Trigonal Pt2NiCu9 from first principles

The starting structure is that of PtCu3 (Pm-3m), with 1/3 of the Pt replaced by Ni in one ordered arrangement.

How was it computed?
We optimised the atoms and lattice with plane-wave r2SCAN in our DFT code, keeping the symmetry. We then ran the hybrid HSE06 (our DFT code) on the result. For comparison we relaxed it with PBEsol (our DFT code) and the machine-learned potential SevenNet-0.

Computing times, on virtual CPUs of a shared AMD EPYC server
Method | k-points | One run
r2SCAN (our DFT code) | 7×7×5 | 68 s on 1 CPU
r2SCAN (VASP) | 7×7×5 | not given
PBEsol (our DFT code) | 7×7×5 | 50 s on 1 CPU
r2SCAN+rVV10 (our DFT code) | 7×7×5 | 31 s on 1 CPU
HSE06 (our DFT code) | 7×7×5 | 77 s on 8 CPUs
SevenNet-0 | n/a | under 1 s on 1 CPU
One run is the wall time to compute the 12-atom cell from scratch, at fixed geometry with those k-points, plus any analysis of its bands, orbitals and charges, which differs between methods.

The properties listed below are for a state with no moment on Ni. HSE06 tends to make a metal's bands too wide and its moments too large, so a GGA is often nearer to measurement. The density of states is a broadened average over interpolated bands, and can be 20% or more from the value at the Fermi level itself.

Where are the atoms?
data_Pt2NiCu9
_symmetry_space_group_name_H-M 'P-3m1'
_symmetry_Int_Tables_number 164
_cell_length_a 5.156
_cell_length_b 5.156
_cell_length_c 6.3
_cell_angle_alpha 90
_cell_angle_beta 90
_cell_angle_gamma 120
loop_
_atom_site_label
_atom_site_fract_x
_atom_site_fract_y
_atom_site_fract_z
Ni1 0 0 0
Cu1 0 0.5 0
Cu2 0.164 0.328 0.3263
Pt1 0.6667 0.3333 0.3351

What is known of its stability?
At 0 K, PBEsol finds no imaginary vibration at the zone centre.

What does the calculation predict?
Property | r2SCAN | HSE06 | PBEsol | SevenNet-0
Formation energy (eV/atom) | −0.084 | n/a | −0.072 | −0.078
Volume per atom (Å³) | 12.09 | n/a | 11.94 | 12.44
Bulk modulus (GPa) | n/a | n/a | 193 | 156
Density of states within 0.4 eV of E_F (states/eV per atom) | 0.55 | 0.28 | 0.60 | n/a
Shear modulus (GPa) | n/a | n/a | 61 | 44
Debye temperature from elasticity (K) | n/a | n/a | 332 | 284
Highest phonon at Γ (cm⁻¹) | n/a | n/a | 259 | 230

It has no band gap in r2SCAN. It has none in HSE06 either.